Computed properties of HFeS2 (Pnnm)

This crystal was built from HFeO2 (Pmn21) by replacing O by S.

Method
LDA: plane-wave DFT (VASP), gave the structure
TPSS: meta-GGA DFT (VASP), at the LDA geometry

Computing times, on virtual CPUs of a shared server
Method | k-points | One run
LDA (VASP) | 12×8×7 | 2.2 min on 4 CPUs
TPSS (VASP) | 12×8×7 | 3.5 min on 6 CPUs
One run is the wall time to compute the 8-atom cell from scratch, at fixed geometry with those k-points, plus any analysis of its bands, orbitals and charges, which differs between methods.

The density of states is a broadened average over interpolated bands, and can be 20% or more from the value at the Fermi level itself. The formation energy's elemental references include the S8 molecule. Bulk HFeS2 was computed with parallel spins. At its relaxed geometry under LDA, the lower of two antiparallel starts ends within 15 meV per magnetic atom, so the true order is left open.

Structure
The crystal is orthorhombic (Pnnm). Its primitive cell in fractional coordinates:
a, b, c = 3.388, 4.843, 5.433 Å; α, β, γ = 90°, 90°, 90°
H 0 0.75 0.508
H 0.5 0.25 0.0079
S 0 0.0185 0.3446
S 0.5 0.9815 0.8446
S 0 0.4815 0.6713
S 0.5 0.5185 0.1713
Fe 0 0.75 0.008
Fe 0.5 0.25 0.508

Properties
Property | LDA | TPSS
Formation energy (eV/atom) | −0.559 | n/a
Spin moment per atom (μB) | 0.14 | 0.22
Volume per atom (Å³) | 11.14 | n/a
Density of states at E_F (states/eV per atom) | 0.62 | 0.28

It has no band gap in LDA, and the states at the Fermi level are mainly Fe d and S p.